Relaxed structures: TaNbMo2

Films of TaNbMo2 with (110) faces were cut to different thicknesses. Each has the bulk's composition, and bare surfaces. The in-plane lattice was held at the bulk's, and all atoms relaxed.

TaNbMo2 (P4/mmm), relaxed in r2SCAN:
{"group": "P4/mmm", "cell": {"a": 3.216, "c": 6.436}, "sites": [["Mo", "2h", 0.5, 0.5, 0.2503], ["Nb", "1b", 0, 0, 0.5], ["Ta", "1a", 0, 0, 0]]}

TaNbMo2 (P4/mmm), relaxed in r2SCAN+SOC:
{"group": "P4/mmm", "cell": {"a": 3.216, "c": 6.436}, "sites": [["Mo", "2h", 0.5, 0.5, 0.2502], ["Nb", "1b", 0, 0, 0.5], ["Ta", "1a", 0, 0, 0]]}

The (110) surface of TaNbMo2 (P4/mmm), 4.5 Å film, relaxed in r2SCAN:
8
Lattice="6.4355 0 0 0 4.5482 0 0 0 15.2574" pbc="T T F"
Mo 1.611 0 6.581
Mo 4.825 0 6.581
Ta 0 2.274 6.589
Nb 3.218 2.274 6.557
Ta 0 0 8.669
Nb 3.218 0 8.701
Mo 1.611 2.274 8.676
Mo 4.825 2.274 8.676

The (110) surface of TaNbMo2 (P4/mmm), 4.5 Å film, relaxed in PBEsol:
8
Lattice="6.3904 0 0 0 4.5172 0 0 0 15.2574" pbc="T T F"
Mo 1.601 0 6.594
Mo 4.79 0 6.594
Ta 0 2.259 6.582
Nb 3.195 2.259 6.563
Ta 0 0 8.675
Nb 3.195 0 8.694
Mo 1.601 2.259 8.663
Mo 4.79 2.259 8.663

The (110) surface of TaNbMo2 (P4/mmm), 4.5 Å film, relaxed in r2SCAN+SOC:
8
Lattice="6.4363 0 0 0 4.5478 0 0 0 15.2574" pbc="T T F"
Mo 1.612 0 6.579
Mo 4.824 0 6.579
Ta 0 2.274 6.59
Nb 3.218 2.274 6.555
Ta 0 0 8.667
Nb 3.218 0 8.702
Mo 1.612 2.274 8.678
Mo 4.824 2.274 8.678

The (110) surface of TaNbMo2 (P4/mmm), 6.8 Å film, relaxed in r2SCAN:
12
Lattice="6.4355 0 0 0 4.5482 0 0 0 17.5147" pbc="T T F"
Mo 1.607 0 6.523
Mo 4.829 0 6.523
Ta 0 2.274 6.549
Nb 3.218 2.274 6.51
Ta 0 0 8.757
Nb 3.218 0 8.757
Mo 1.612 2.274 8.757
Mo 4.823 2.274 8.757
Mo 1.607 0 10.991
Mo 4.829 0 10.991
Ta 0 2.274 10.966
Nb 3.218 2.274 11.004

The (110) surface of TaNbMo2 (P4/mmm), 6.8 Å film, relaxed in PBEsol:
12
Lattice="6.3904 0 0 0 4.5172 0 0 0 17.5147" pbc="T T F"
Mo 1.598 0 6.549
Mo 4.793 0 6.549
Nb 3.195 2.259 6.53
Ta 0 2.259 6.56
Ta 0 0 8.757
Nb 3.195 0 8.757
Mo 1.601 2.259 8.757
Mo 4.789 2.259 8.757
Mo 1.598 0 10.966
Mo 4.793 0 10.966
Ta 0 2.259 10.955
Nb 3.195 2.259 10.985

The (110) surface of TaNbMo2 (P4/mmm), 6.8 Å film, relaxed in r2SCAN+SOC:
12
Lattice="6.4363 0 0 0 4.5478 0 0 0 17.5147" pbc="T T F"
Mo 1.606 0 6.522
Mo 4.83 0 6.522
Nb 3.218 2.274 6.51
Ta 0 2.274 6.552
Ta 0 0 8.757
Nb 3.218 0 8.757
Mo 1.612 2.274 8.757
Mo 4.824 2.274 8.757
Mo 1.606 0 10.993
Mo 4.83 0 10.993
Ta 0 2.274 10.962
Nb 3.218 2.274 11.004

The (110) surface of TaNbMo2 (P4/mmm), 9.0 Å film, relaxed in r2SCAN:
16
Lattice="6.4355 0 0 0 4.5482 0 0 0 19.7721" pbc="T T F"
Mo 1.606 0 6.519
Mo 4.83 0 6.519
Nb 3.218 2.274 6.53
Ta 0 2.274 6.575
Ta 0 0 8.743
Nb 3.218 0 8.734
Mo 1.614 2.274 8.737
Mo 4.822 2.274 8.737
Mo 1.614 0 11.035
Mo 4.822 0 11.035
Ta 0 2.274 11.029
Nb 3.218 2.274 11.038
Ta 0 0 13.197
Nb 3.218 0 13.242
Mo 1.606 2.274 13.253
Mo 4.83 2.274 13.253

The (110) surface of TaNbMo2 (P4/mmm), 9.0 Å film, relaxed in PBEsol:
16
Lattice="6.3904 0 0 0 4.5172 0 0 0 19.7721" pbc="T T F"
Mo 1.597 0 6.556
Mo 4.794 0 6.556
Ta 0 2.259 6.587
Nb 3.195 2.259 6.553
Nb 3.195 0 8.744
Mo 1.603 2.259 8.745
Mo 4.787 2.259 8.745
Ta 0 0 8.753
Mo 1.603 0 11.027
Mo 4.787 0 11.027
Ta 0 2.259 11.019
Nb 3.195 2.259 11.028
Ta 0 0 13.185
Nb 3.195 0 13.219
Mo 1.597 2.259 13.216
Mo 4.794 2.259 13.216

The (110) surface of TaNbMo2 (P4/mmm), 9.0 Å film, relaxed in r2SCAN+SOC:
16
Lattice="6.4363 0 0 0 4.5478 0 0 0 19.7721" pbc="T T F"
Mo 1.606 0 6.52
Mo 4.831 0 6.52
Nb 3.218 2.274 6.528
Ta 0 2.274 6.578
Ta 0 0 8.744
Nb 3.218 0 8.733
Mo 1.614 2.274 8.737
Mo 4.822 2.274 8.737
Mo 1.614 0 11.035
Mo 4.822 0 11.035
Ta 0 2.274 11.028
Nb 3.218 2.274 11.039
Ta 0 0 13.194
Nb 3.218 0 13.244
Mo 1.606 2.274 13.253
Mo 4.831 2.274 13.253
